Trigonal CoAl2B6 from first principles

This crystal was built from FeAl2B6 (R-3m; itself made from AlB2 by substitution) by replacing Fe by Co.

The geometry is from PBE (420 eV cutoff) under symmetry constraints. Single-point runs followed with r2SCAN. Values from the machine-learned potential MACE-MPA-0 follow a separate relaxation.

Computing times, on virtual CPUs of a shared Intel Xeon (Granite Rapids) server
Method | k-points | One run
PBE | 8×8×8 | 60 s on 1 CPU
r2SCAN | 8×8×8 | 2.9 min on 1 CPU
MACE-MPA-0 | n/a | under 1 s on 1 CPU
One run is the wall time to compute the 9-atom cell from scratch, at fixed geometry with those k-points, plus any analysis of its bands, orbitals and charges, which differs between methods.

The density of states is a broadened average over interpolated bands, and can be 20% or more from the value at the Fermi level itself. Bulk CoAl2B6 was computed with parallel spins. At its relaxed geometry under PBE, the lower of two antiparallel starts ends about 35 meV per magnetic atom lower, so the moment, gap and stability given are not the ground state's.

The crystal is trigonal (R-3m). Its primitive cell in POSCAR format:
CoAl2B6
1.0
2.5887 1.4946 3.2155
-2.5887 1.4946 3.2155
0 -2.9892 3.2155
B Al Co
6 2 1
Direct
0.3341 0 0.6659
0 0.3341 0.6659
0 0.6659 0.3341
0.6659 0 0.3341
0.6659 0.3341 0
0.3341 0.6659 0
0.8321 0.8321 0.8321
0.1679 0.1679 0.1679
0.5 0.5 0.5

Property | PBE | MACE-MPA-0 | r2SCAN
Formation energy (eV/atom) | −0.026 | 0.005 | n/a
Spin moment per atom (μB) | 0.20 | n/a | 0.25
Volume per atom (Å³) | 8.29 | 8.11 | n/a
Bulk modulus (GPa) | n/a | 227 | n/a
Density of states at E_F (states/eV per atom) | 0.34 | n/a | 0.20

It has no band gap in PBE, and the states at the Fermi level are mainly Co d and B p.

At 0 K, MACE-MPA-0 finds it unstable, with imaginary vibration at the zone centre (down to 77i cm⁻¹).